Relaxed structures: Ru

Films of Ru with (0001) faces were cut to different thicknesses. Each has the bulk's composition, and bare surfaces. The in-plane lattice was held at the bulk's, and all atoms relaxed.

The (0001) surface of Ru (P63/mmc), 4.3 Å film, relaxed in PBEsol (GPAW):
2
Lattice="2.6907 0 0 -1.3453 2.3302 0 0 0 15.1269" pbc="T T F"
Ru 1.345 0.777 6.579
Ru 0 1.553 8.548
